Crystal record: Ru2PdNi3GeSi2 (Ama2)

Ru2PdNi3GeSi2 was modelled from Pd3Ni3GeSi2 (P-62m; itself made from PdNiSi by substitution) by replacing 66.7% of the Pd by Ru in an ordered pattern, then rearranging the Ru and Pd atoms into a pattern of space group Ama2.

VASP relaxed the cell in r2SCAN, with PBE PAW potentials (Si, Ni, Ge_d, Ru_pv, Pd), a 500 eV cutoff, Gaussian smearing of 0.1 eV. A copy was also relaxed with PBEsol (Quantum ESPRESSO).

Computing times, on virtual CPUs of a shared Intel Xeon server
Method | k-points | One run
r2SCAN (VASP) | 6×6×4 | not given
PBEsol (Quantum ESPRESSO) | 6×6×4 | 4.2 min on 16 CPUs
One run is the wall time to compute the 18-atom cell from scratch, at fixed geometry with those k-points, plus any analysis of its bands, orbitals and charges, which differs between methods.

The properties listed below are for a state with no moment on Ni. The density of states is a broadened average over interpolated bands, and can be 20% or more from the value at the Fermi level itself.

The crystal is orthorhombic (Ama2). Its primitive cell in POSCAR format:
Ru2PdNi3GeSi2
1.0
2.8216 -5.1316 0
-5.856 0.0469 0
0 0 -7.4398
Si Ni Ge Ru Pd
4 6 2 4 2
Direct
0.6769 0.3479 0.9999
0.6769 0.3479 0.5001
0.3483 0.6765 0.0001
0.3483 0.6765 0.4999
0.2603 0.2599 0
0.2603 0.2599 0.5
0.0113 0.7583 0.9972
0.0113 0.7583 0.5028
0.7587 0.0109 0.0028
0.7587 0.0109 0.4972
0.0008 0.0107 0.75
0.0111 0.0004 0.25
0.5906 0.5817 0.75
0.5821 0.5902 0.25
0.017 0.438 0.75
0.4384 0.0166 0.25
0.0085 0.4309 0.25
0.4313 0.0081 0.75

Property | Method and value
Formation energy (eV/atom) | r2SCAN gives −0.443, PBEsol gives −0.488
Volume per atom (Å³) | r2SCAN gives 12.37, PBEsol gives 12.23
Density of states within 0.4 eV of E_F (states/eV per atom) | r2SCAN gives 0.57, PBEsol gives 0.60

It has no band gap in r2SCAN, and the states at the Fermi level are mainly Ru d and Ni d. r2SCAN in the program GPAW has no result, as it didn't converge within the allowed steps.

At 0 K, the machine-learned potential PET-OMat-S finds no imaginary vibration in a supercell of 72 atoms. In r2SCAN another ordering, of space group Amm2, lies 16 meV/atom lower.